Ti3NbSiC2 (Cmcm)

Ti3NbSiC2 was modelled from Zr4SiC2 (Cmcm) by replacing 25% of the Zr by Hf in an ordered pattern, then replacing Zr by Ti, then replacing Hf by Nb.

r2SCAN: meta-GGA DFT (our DFT code), gave the structure
HSE06: hybrid DFT (our DFT code), relaxed for itself
PBEsol: plane-wave DFT (our DFT code), relaxed for itself
PET-MAD-S 1.6: machine-learned potential, relaxed for itself

Computing times, on virtual CPUs of a shared AMD EPYC server
Method | k-points | One run
r2SCAN (our DFT code) | 11×11×3 | 94 s on 1 CPU
r2SCAN (GPAW) | 11×11×3 | not given
PBEsol (our DFT code) | 11×11×3 | 65 s on 1 CPU
r2SCAN+SOC (our DFT code) | 11×11×3 | 2.1 min on 4 CPUs
HSE06 (our DFT code) | 10×10×3 | 1.8 min on 8 CPUs
PET-MAD-S 1.6 | n/a | under 1 s on 1 CPU
One run is the wall time to compute the 14-atom cell from scratch, at fixed geometry with those k-points, plus any analysis of its bands, orbitals and charges, which differs between methods.

The formation energy's elemental references include diamond-cubic C. HSE06 tends to make a metal's bands too wide and its moments too large, so a GGA is often nearer to measurement. The density of states is a broadened average over interpolated bands, and can be 20% or more from the value at the Fermi level itself.

Property | r2SCAN | HSE06 | PBEsol | PET-MAD-S 1.6
Formation energy (eV/atom) | −0.893 | −0.907 | −0.843 | −0.901
Volume per atom (Å³) | 12.90 | 12.70 | 12.62 | 12.84
Bulk modulus (GPa) | n/a | n/a | 207 | 186
Density of states within 0.4 eV of E_F (states/eV per atom) | 0.39 | 0.29 | 0.42 | n/a
Shear modulus (GPa) | n/a | n/a | 121 | 118
Debye temperature from elasticity (K) | n/a | n/a | 671 | 663
Highest phonon at Γ (cm⁻¹) | n/a | n/a | 659 | 662

It has no band gap in r2SCAN, and the states at the Fermi level are mainly Ti d and Nb d. It has none in HSE06 either.

At 0 K, PBEsol finds no imaginary vibration at the zone centre.

Orthorhombic, Cmcm (No. 63), with a = 3.214 Å, b = 10.254 Å, c = 10.959 Å
C 8f (0, 0.6353, 0.0596)
Si 4c (0, 0.1134, 3/4)
Ti 4a (0, 0, 0), 8f (0, 0.2631, 0.1054)
Nb 4c (0, 0.5769, 1/4)